Relaxed structures: Zr3S4Se2

In Zr3S4Se2, every Zr atom was replaced by Mo or Sn. Each began in the structure of Zr3S4Se2, and the atoms and the lattice relaxed within its symmetry.

Zr3S4Se2 (P3m1), relaxed in r2SCAN+rVV10:
{"group": "P3m1", "cell": {"a": 3.712, "c": 17.919}, "sites": [["S", "1a", 0, 0, 0.585], ["S", "1c", "2/3", "1/3", 0.0814], ["S", "1c", "2/3", "1/3", 0.4186], ["S", "1c", "2/3", "1/3", 0.7441], ["Se", "1a", 0, 0, 0.2498], ["Se", "1a", 0, 0, 0.9126], ["Zr", "1b", "1/3", "2/3", 0.0033], ["Zr", "1b", "1/3", "2/3", 0.3406], ["Zr", "1b", "1/3", "2/3", 0.6646]]}

Mo3S4Se2 (P3m1), unstable to distortion according to a learned potential, relaxed in r2SCAN+rVV10:
{"group": "P3m1", "cell": {"a": 3.236, "c": 18.65}, "sites": [["Mo", "1b", "1/3", "2/3", 0.0033], ["Mo", "1b", "1/3", "2/3", 0.3427], ["Mo", "1b", "1/3", "2/3", 0.6619], ["S", "1a", 0, 0, 0.5793], ["S", "1c", "2/3", "1/3", 0.0848], ["S", "1c", "2/3", "1/3", 0.4242], ["S", "1c", "2/3", "1/3", 0.7446], ["Se", "1a", 0, 0, 0.2494], ["Se", "1a", 0, 0, 0.9099]]}

Mo3S4Se2 (P3m1), unstable to distortion according to a learned potential, relaxed in rVV10:
{"group": "P3m1", "cell": {"a": 3.279, "c": 18.657}, "sites": [["Mo", "1b", "1/3", "2/3", 0.0034], ["Mo", "1b", "1/3", "2/3", 0.3433], ["Mo", "1b", "1/3", "2/3", 0.6619], ["S", "1a", 0, 0, 0.5781], ["S", "1c", "2/3", "1/3", 0.086], ["S", "1c", "2/3", "1/3", 0.4258], ["S", "1c", "2/3", "1/3", 0.7458], ["Se", "1a", 0, 0, 0.2478], ["Se", "1a", 0, 0, 0.9079]]}

Sn3S4Se2 (P3m1), relaxed in r2SCAN+rVV10:
{"group": "P3m1", "cell": {"a": 3.716, "c": 18.177}, "sites": [["S", "1a", 0, 0, 0.5843], ["S", "1c", "2/3", "1/3", 0.0819], ["S", "1c", "2/3", "1/3", 0.4198], ["S", "1c", "2/3", "1/3", 0.7434], ["Se", "1a", 0, 0, 0.2516], ["Se", "1a", 0, 0, 0.9136], ["Sn", "1b", "1/3", "2/3", 0.0018], ["Sn", "1b", "1/3", "2/3", 0.3398], ["Sn", "1b", "1/3", "2/3", 0.6637]]}

Mo3S4Se2 (P3m1), held on the lattice of Zr3S4Se2, spin-polarized, relaxed in r2SCAN+rVV10 (doubtful: two programs disagree under rVV10):
{"group": "P3m1", "cell": {"a": 3.713, "c": 17.916}, "sites": [["Mo", "1b", "1/3", "2/3", 0.0045], ["Mo", "1b", "1/3", "2/3", 0.3435], ["Mo", "1b", "1/3", "2/3", 0.6659], ["S", "1a", 0, 0, 0.5939], ["S", "1c", "2/3", "1/3", 0.0709], ["S", "1c", "2/3", "1/3", 0.4092], ["S", "1c", "2/3", "1/3", 0.7373], ["Se", "1a", 0, 0, 0.2567], ["Se", "1a", 0, 0, 0.9181]]}

Mo3S4Se2 (P3m1), held on the lattice of Zr3S4Se2, spin-polarized, relaxed in rVV10 (doubtful: two programs disagree under rVV10):
{"group": "P3m1", "cell": {"a": 3.742, "c": 17.851}, "sites": [["Mo", "1b", "1/3", "2/3", 0.0048], ["Mo", "1b", "1/3", "2/3", 0.3438], ["Mo", "1b", "1/3", "2/3", 0.6658], ["S", "1a", 0, 0, 0.5925], ["S", "1c", "2/3", "1/3", 0.0727], ["S", "1c", "2/3", "1/3", 0.4109], ["S", "1c", "2/3", "1/3", 0.7392], ["Se", "1a", 0, 0, 0.2544], ["Se", "1a", 0, 0, 0.9158]]}
